Relaxed structures: MgY2S3

Films of MgY2S3 were cut with (10-10) or (11-20) faces. Each has the bulk's composition, and bare surfaces. Indices refer to the conventional cell of the ordered crystal (P-3m1). On the cubic axes of the simpler crystal in which Mg and Y aren't told apart, (10-10) is of the type {211} and (11-20) is of the type {110}. The in-plane lattice was held at the bulk's, and all atoms relaxed.

The (10-10) surface of MgY2S3 (P-3m1), 9.8 Å film, relaxed in PBEsol:
18
Lattice="3.782 0 0 0 9.4598 0 0 0 21.7338" pbc="T T F"
S 0 1.408 6.557
Y 0 6.5 6.662
S 1.891 4.774 7.435
Mg 1.891 0.24 7.458
Y 0 3.135 8.553
S 0 7.973 8.774
S 1.891 1.473 9.807
Y 1.891 6.248 9.798
Mg 0 0 10.867
S 0 4.73 10.867
Y 1.891 3.212 11.936
S 1.891 7.987 11.927
S 0 1.487 12.96
Y 0 6.325 13.181
S 1.891 4.685 14.299
Mg 1.891 9.22 14.276
Y 0 2.96 15.072
S 0 8.051 15.177

The (11-20) surface of MgY2S3 (P-3m1), 7.6 Å film, relaxed in PBEsol:
24
Lattice="9.4598 0 0 0 6.5507 0 0 0 18.6727" pbc="T T F"
S 4.73 3.275 6.295
S 7.982 1.203 6.459
S 1.477 5.348 6.459
Y 3.221 0.999 6.595
Y 6.238 5.552 6.595
Mg 0 3.275 6.912
Mg 0 0 8.071
Y 6.224 2.211 8.346
Y 3.236 4.34 8.346
S 4.73 0 8.427
S 1.53 2.095 8.418
S 7.929 4.455 8.418
S 4.73 3.275 10.246
Y 3.236 1.065 10.327
S 7.929 1.18 10.255
S 1.53 5.371 10.255
Y 6.224 5.486 10.327
Mg 0 3.275 10.602
Mg 0 0 11.76
Y 6.238 2.277 12.078
Y 3.221 4.274 12.078
S 1.477 2.073 12.214
S 7.982 4.478 12.214
S 4.73 0 12.378
